Relaxed structures: Ti2Bi

Hydrostatic pressure was applied to Ti2Bi. The atoms and the lattice relaxed at each pressure.

Ti2Bi (I4/mmm), relaxed in r2SCAN (VASP):
{"group": "I4/mmm", "cell": {"a": 4.143, "c": 14.299}, "sites": [["Bi", "4e", 0, 0, 0.3525], ["Ti", "4c", 0, 0.5, 0], ["Ti", "4e", 0, 0, 0.1486]]}

Ti2Bi (I4/mmm), relaxed in PBEsol (VASP):
{"group": "I4/mmm", "cell": {"a": 4.063, "c": 14.332}, "sites": [["Bi", "4e", 0, 0, 0.3532], ["Ti", "4c", 0, 0.5, 0], ["Ti", "4e", 0, 0, 0.153]]}

Ti2Bi (I4/mmm), at 2 GPa, relaxed in r2SCAN (VASP):
{"group": "I4/mmm", "cell": {"a": 4.09, "c": 14.33}, "sites": [["Bi", "4e", 0, 0, 0.3529], ["Ti", "4c", 0, 0.5, 0], ["Ti", "4e", 0, 0, 0.1523]]}

Ti2Bi (I4/mmm), at 2 GPa, relaxed in PBEsol (VASP):
{"group": "I4/mmm", "cell": {"a": 4.006, "c": 14.415}, "sites": [["Bi", "4e", 0, 0, 0.3545], ["Ti", "4c", 0, 0.5, 0], ["Ti", "4e", 0, 0, 0.1581]]}

Ti2Bi (I4/mmm), at 4 GPa, relaxed in r2SCAN (VASP):
{"group": "I4/mmm", "cell": {"a": 4.047, "c": 14.346}, "sites": [["Bi", "4e", 0, 0, 0.3534], ["Ti", "4c", 0, 0.5, 0], ["Ti", "4e", 0, 0, 0.1553]]}

Ti2Bi (I4/mmm), at 4 GPa, relaxed in PBEsol (VASP):
{"group": "I4/mmm", "cell": {"a": 3.955, "c": 14.496}, "sites": [["Bi", "4e", 0, 0, 0.3559], ["Ti", "4c", 0, 0.5, 0], ["Ti", "4e", 0, 0, 0.1627]]}

Ti2Bi (I4/mmm), at 6 GPa, relaxed in r2SCAN (VASP):
{"group": "I4/mmm", "cell": {"a": 4.008, "c": 14.36}, "sites": [["Bi", "4e", 0, 0, 0.3539], ["Ti", "4c", 0, 0.5, 0], ["Ti", "4e", 0, 0, 0.1578]]}

Ti2Bi (I4/mmm), at 6 GPa, relaxed in PBEsol (VASP):
{"group": "I4/mmm", "cell": {"a": 3.922, "c": 14.496}, "sites": [["Bi", "4e", 0, 0, 0.3564], ["Ti", "4c", 0, 0.5, 0], ["Ti", "4e", 0, 0, 0.1647]]}

Ti2Bi (I4/mmm), at 8 GPa, relaxed in r2SCAN (VASP):
{"group": "I4/mmm", "cell": {"a": 3.968, "c": 14.399}, "sites": [["Bi", "4e", 0, 0, 0.3548], ["Ti", "4c", 0, 0.5, 0], ["Ti", "4e", 0, 0, 0.1609]]}

Ti2Bi (I4/mmm), at 8 GPa, relaxed in PBEsol (VASP):
{"group": "I4/mmm", "cell": {"a": 3.894, "c": 14.485}, "sites": [["Bi", "4e", 0, 0, 0.3568], ["Ti", "4c", 0, 0.5, 0], ["Ti", "4e", 0, 0, 0.1662]]}
